Relaxed structures: HfPt2S2Se4

Biaxial strain was applied to HfPt2S2Se4 in the (0001) plane. Positive strain is tensile. Indices refer to the conventional cell of the ordered crystal (P3m1). The atoms and the rest of the lattice relaxed, so that the only stress is the imposed one.

HfPt2S2Se4 (P3m1), relaxed in rev-vdW-DF2 (VASP):
{"group": "P3m1", "cell": {"a": 3.698, "c": 16.433}, "sites": [["Hf", "1a", 0, 0, 0.6558], ["Pt", "1a", 0, 0, 0.0119], ["Pt", "1a", 0, 0, 0.3299], ["S", "1b", "1/3", "2/3", 0.4025], ["S", "1c", "2/3", "1/3", 0.5715], ["Se", "1b", "1/3", "2/3", 0.0929], ["Se", "1b", "1/3", "2/3", 0.7549], ["Se", "1c", "2/3", "1/3", 0.2503], ["Se", "1c", "2/3", "1/3", 0.9301]]}

HfPt2S2Se4 (P3m1), -0.8% biaxial strain in the (0001) plane, relaxed in HSE06+D3 (VASP):
{"group": "P3m1", "cell": {"a": 3.631, "c": 17.145}, "sites": [["Hf", "1a", 0, 0, 0.6565], ["Pt", "1a", 0, 0, 0.0093], ["Pt", "1a", 0, 0, 0.3323], ["S", "1b", "1/3", "2/3", 0.4013], ["S", "1c", "2/3", "1/3", 0.5749], ["Se", "1b", "1/3", "2/3", 0.0865], ["Se", "1b", "1/3", "2/3", 0.7512], ["Se", "1c", "2/3", "1/3", 0.2564], ["Se", "1c", "2/3", "1/3", 0.9317]]}

HfPt2S2Se4 (P3m1), -0.8% biaxial strain in the (0001) plane, relaxed in rev-vdW-DF2 (VASP):
{"group": "P3m1", "cell": {"a": 3.669, "c": 16.626}, "sites": [["Hf", "1a", 0, 0, 0.6557], ["Pt", "1a", 0, 0, 0.0106], ["Pt", "1a", 0, 0, 0.3315], ["S", "1b", "1/3", "2/3", 0.4041], ["S", "1c", "2/3", "1/3", 0.5715], ["Se", "1b", "1/3", "2/3", 0.0918], ["Se", "1b", "1/3", "2/3", 0.7544], ["Se", "1c", "2/3", "1/3", 0.2516], ["Se", "1c", "2/3", "1/3", 0.9288]]}

HfPt2S2Se4 (P3m1), -0.8% biaxial strain in the (0001) plane, relaxed in r2SCAN+D3(BJ) (VASP):
{"group": "P3m1", "cell": {"a": 3.644, "c": 16.974}, "sites": [["Hf", "1a", 0, 0, 0.6557], ["Pt", "1a", 0, 0, 0.0084], ["Pt", "1a", 0, 0, 0.3338], ["S", "1b", "1/3", "2/3", 0.4046], ["S", "1c", "2/3", "1/3", 0.5735], ["Se", "1b", "1/3", "2/3", 0.0874], ["Se", "1b", "1/3", "2/3", 0.7513], ["Se", "1c", "2/3", "1/3", 0.2562], ["Se", "1c", "2/3", "1/3", 0.929]]}

HfPt2S2Se4 (P3m1), -1.6% biaxial strain in the (0001) plane, relaxed in HSE06+D3 (VASP):
{"group": "P3m1", "cell": {"a": 3.602, "c": 17.361}, "sites": [["Hf", "1a", 0, 0, 0.6564], ["Pt", "1a", 0, 0, 0.0076], ["Pt", "1a", 0, 0, 0.3342], ["S", "1b", "1/3", "2/3", 0.4031], ["S", "1c", "2/3", "1/3", 0.575], ["Se", "1b", "1/3", "2/3", 0.0849], ["Se", "1b", "1/3", "2/3", 0.7506], ["Se", "1c", "2/3", "1/3", 0.2581], ["Se", "1c", "2/3", "1/3", 0.9301]]}

HfPt2S2Se4 (P3m1), -1.6% biaxial strain in the (0001) plane, relaxed in rev-vdW-DF2 (VASP):
{"group": "P3m1", "cell": {"a": 3.639, "c": 16.838}, "sites": [["Hf", "1a", 0, 0, 0.6556], ["Pt", "1a", 0, 0, 0.0092], ["Pt", "1a", 0, 0, 0.3332], ["S", "1b", "1/3", "2/3", 0.4057], ["S", "1c", "2/3", "1/3", 0.5716], ["Se", "1b", "1/3", "2/3", 0.0904], ["Se", "1b", "1/3", "2/3", 0.7537], ["Se", "1c", "2/3", "1/3", 0.2532], ["Se", "1c", "2/3", "1/3", 0.9274]]}

HfPt2S2Se4 (P3m1), -1.6% biaxial strain in the (0001) plane, relaxed in r2SCAN+D3(BJ) (VASP):
{"group": "P3m1", "cell": {"a": 3.614, "c": 17.154}, "sites": [["Hf", "1a", 0, 0, 0.6557], ["Pt", "1a", 0, 0, 0.0072], ["Pt", "1a", 0, 0, 0.3352], ["S", "1b", "1/3", "2/3", 0.406], ["S", "1c", "2/3", "1/3", 0.5736], ["Se", "1b", "1/3", "2/3", 0.0864], ["Se", "1b", "1/3", "2/3", 0.7509], ["Se", "1c", "2/3", "1/3", 0.2572], ["Se", "1c", "2/3", "1/3", 0.9277]]}

HfPt2S2Se4 (P3m1), -2.4% biaxial strain in the (0001) plane, relaxed in HSE06+D3 (VASP):
{"group": "P3m1", "cell": {"a": 3.573, "c": 17.556}, "sites": [["Hf", "1a", 0, 0, 0.6564], ["Pt", "1a", 0, 0, 0.0061], ["Pt", "1a", 0, 0, 0.3359], ["S", "1b", "1/3", "2/3", 0.4049], ["S", "1c", "2/3", "1/3", 0.5751], ["Se", "1b", "1/3", "2/3", 0.0836], ["Se", "1b", "1/3", "2/3", 0.7502], ["Se", "1c", "2/3", "1/3", 0.2595], ["Se", "1c", "2/3", "1/3", 0.9285]]}

HfPt2S2Se4 (P3m1), -2.4% biaxial strain in the (0001) plane, relaxed in rev-vdW-DF2 (VASP):
{"group": "P3m1", "cell": {"a": 3.61, "c": 17.051}, "sites": [["Hf", "1a", 0, 0, 0.6555], ["Pt", "1a", 0, 0, 0.0075], ["Pt", "1a", 0, 0, 0.3351], ["S", "1b", "1/3", "2/3", 0.4076], ["S", "1c", "2/3", "1/3", 0.5716], ["Se", "1b", "1/3", "2/3", 0.0889], ["Se", "1b", "1/3", "2/3", 0.753], ["Se", "1c", "2/3", "1/3", 0.2549], ["Se", "1c", "2/3", "1/3", 0.9258]]}

HfPt2S2Se4 (P3m1), -2.4% biaxial strain in the (0001) plane, relaxed in r2SCAN+D3(BJ) (VASP):
{"group": "P3m1", "cell": {"a": 3.585, "c": 17.329}, "sites": [["Hf", "1a", 0, 0, 0.6557], ["Pt", "1a", 0, 0, 0.006], ["Pt", "1a", 0, 0, 0.3365], ["S", "1b", "1/3", "2/3", 0.4074], ["S", "1c", "2/3", "1/3", 0.5736], ["Se", "1b", "1/3", "2/3", 0.0855], ["Se", "1b", "1/3", "2/3", 0.7506], ["Se", "1c", "2/3", "1/3", 0.2582], ["Se", "1c", "2/3", "1/3", 0.9264]]}

HfPt2S2Se4 (P3m1), -2.4% biaxial strain in the (0001) plane, other dimensions held, relaxed in HSE06+D3 (VASP):
{"group": "P3m1", "cell": {"a": 3.573, "c": 16.962}, "sites": [["Hf", "1a", 0, 0, 0.6564], ["Pt", "1a", 0, 0, 0.0076], ["Pt", "1a", 0, 0, 0.3342], ["S", "1b", "1/3", "2/3", 0.4055], ["S", "1c", "2/3", "1/3", 0.5724], ["Se", "1b", "1/3", "2/3", 0.0875], ["Se", "1b", "1/3", "2/3", 0.7533], ["Se", "1c", "2/3", "1/3", 0.2556], ["Se", "1c", "2/3", "1/3", 0.9275]]}

HfPt2S2Se4 (P3m1), -2.4% biaxial strain in the (0001) plane, other dimensions held, relaxed in rev-vdW-DF2 (VASP):
{"group": "P3m1", "cell": {"a": 3.61, "c": 16.43}, "sites": [["Hf", "1a", 0, 0, 0.6558], ["Pt", "1a", 0, 0, 0.0095], ["Pt", "1a", 0, 0, 0.3328], ["S", "1b", "1/3", "2/3", 0.4077], ["S", "1c", "2/3", "1/3", 0.5689], ["Se", "1b", "1/3", "2/3", 0.0934], ["Se", "1b", "1/3", "2/3", 0.7567], ["Se", "1c", "2/3", "1/3", 0.2502], ["Se", "1c", "2/3", "1/3", 0.925]]}

HfPt2S2Se4 (P3m1), -2.4% biaxial strain in the (0001) plane, other dimensions held, relaxed in r2SCAN+D3(BJ) (VASP):
{"group": "P3m1", "cell": {"a": 3.585, "c": 16.794}, "sites": [["Hf", "1a", 0, 0, 0.6557], ["Pt", "1a", 0, 0, 0.0075], ["Pt", "1a", 0, 0, 0.3351], ["S", "1b", "1/3", "2/3", 0.408], ["S", "1c", "2/3", "1/3", 0.5712], ["Se", "1b", "1/3", "2/3", 0.089], ["Se", "1b", "1/3", "2/3", 0.7533], ["Se", "1c", "2/3", "1/3", 0.2547], ["Se", "1c", "2/3", "1/3", 0.9256]]}
